Crystal record: EuIr2In9 (P6/mmm)

The starting structure is that of BaIr2In9 (P6/mmm), with Ba replaced by Eu.

Method
VASP relaxed the atoms and the lattice in PBE+U, with PBE PAW potentials (In_d, Eu, Ir), a 520 eV cutoff, Gaussian smearing of 0.1 eV, U = 6 eV on Eu f and 4×4×6 k-points along the computed cell's own vectors. The spins are collinear and spin–orbit coupling is left out, so no moment has an orbital part. An atom's moment is the part within a sphere round it, so the atoms' moments needn't add up to the cell's. In a test, a search of spin orders like the one below ended with antiparallel spins for three in four known antiferromagnets, and with parallel ones for seven in eight ferromagnets.

Computing times, on virtual CPUs of a shared Intel Xeon server
Method | k-points | Work | Runs | Total CPU time
PBE+U (VASP) | 4×4×6 | 1 cell of 12 atoms, relaxed | 7 | 7.7 h
A total includes any relaxation, mostly from another method's geometry, and further runs for band edges, spin states, other properties or references, whose cells and meshes can differ.

The PBE+U formation energy is against the pure elements, each relaxed by the same method, and has no fitted corrections. In a test on known compounds, such values lay typically 0.05 eV per atom from measured enthalpies, and over 0.18 in one case of ten. It doesn't show whether the crystal is stable against other compounds.

Structure
The crystal is hexagonal, P6/mmm (No. 191), with a = 9.023 Å, c = 4.273 Å. These and the sites are of the conventional cell, and the computed one has 12 atoms.

Element | Site | Position | Spin moment in PBE+U (μB)
In | 6m | 0.2047, 0.4093, 1/2 | 0.00
In | 3f | 0, 1/2, 0 | 0.00
Eu | 1a | 0, 0, 0 | 6.77
Ir | 2c | 1/3, 2/3, 0 | 0.01

Results
Net spin moment of the 12-atom cell: PBE+U gives 7.17 μB
Formation energy: PBE+U gives −0.217 eV/atom
Volume: PBE+U gives 25.11 Å³ per atom

In PBE+U the state given has parallel spins, and no gap or one of under 0.1 eV. Its spins started with sizes of 7 μB on Eu. The crystal was first relaxed from a start with parallel spins, and two other patterns of signs were then tried at that geometry. The first state is the one given. The nearest other had antiparallel spins that cancel, and lay 1 meV per atom of Eu above it. So small a difference leaves the true order open. The relaxation kept the symmetry of the atoms and their starting spins. Any distortions of under 0.02 Å were then averaged out.